Relaxed structures: AgGaS2

Films of AgGaS2 with (110) faces were cut to different thicknesses. Each has the bulk's composition, and bare surfaces. Indices refer to the conventional cell of the ordered crystal (I-42d). The in-plane lattice was held at the bulk's, and all atoms relaxed.

The (110) surface of AgGaS2 (I-42d), 4.0 Å film, relaxed in PBEsol (GPAW):
8
Lattice="6.634 -0.0001 0 -1.7922 6.3873 0 0 0 15.2353" pbc="T T F"
S 2.866 5.481 6.075
S 0.287 2.459 6.768
Ga 2.183 3.665 7.191
Ag 4.723 6.26 7.396
Ag 1.406 6.26 7.84
Ga 5.5 3.665 8.044
S 3.604 2.459 8.467
S -0.451 5.481 9.16

The (110) surface of AgGaS2 (I-42d), 6.0 Å film, relaxed in PBEsol (GPAW):
12
Lattice="6.634 -0.0001 0 -1.7922 6.3873 0 0 0 17.239" pbc="T T F"
S 2.575 5.549 6.228
S 0.255 2.599 6.688
Ag 6.375 0.187 7.127
Ga 2.26 3.577 7.152
S 3.674 2.327 8.43
Ga -0.831 3.231 8.62
Ag 2.027 6.093 8.62
S -0.536 5.525 8.809
Ga 6.304 0.162 10.087
Ag 2.255 3.502 10.113
S 0.071 2.356 10.551
S 2.699 5.713 11.011

The (110) surface of AgGaS2 (I-42d), 8.0 Å film, relaxed in PBEsol (GPAW):
16
Lattice="6.634 -0.0001 0 -1.7922 6.3873 0 0 0 19.2428" pbc="T T F"
S 2.628 5.486 6.102
S 0.246 2.618 6.686
Ag 6.319 0.227 7.084
Ga 2.242 3.617 7.192
Ag 1.762 6.218 8.309
S 3.599 2.422 8.599
Ga -0.848 3.226 8.603
S -0.671 5.529 8.778
S 0.226 2.335 10.465
Ga 0.048 0.032 10.64
S 2.703 5.615 10.644
Ag 2.658 3.024 10.934
Ga 3.138 0.424 12.05
Ag 5.423 3.421 12.159
S -0.65 5.812 12.557
S 3.524 2.293 13.141
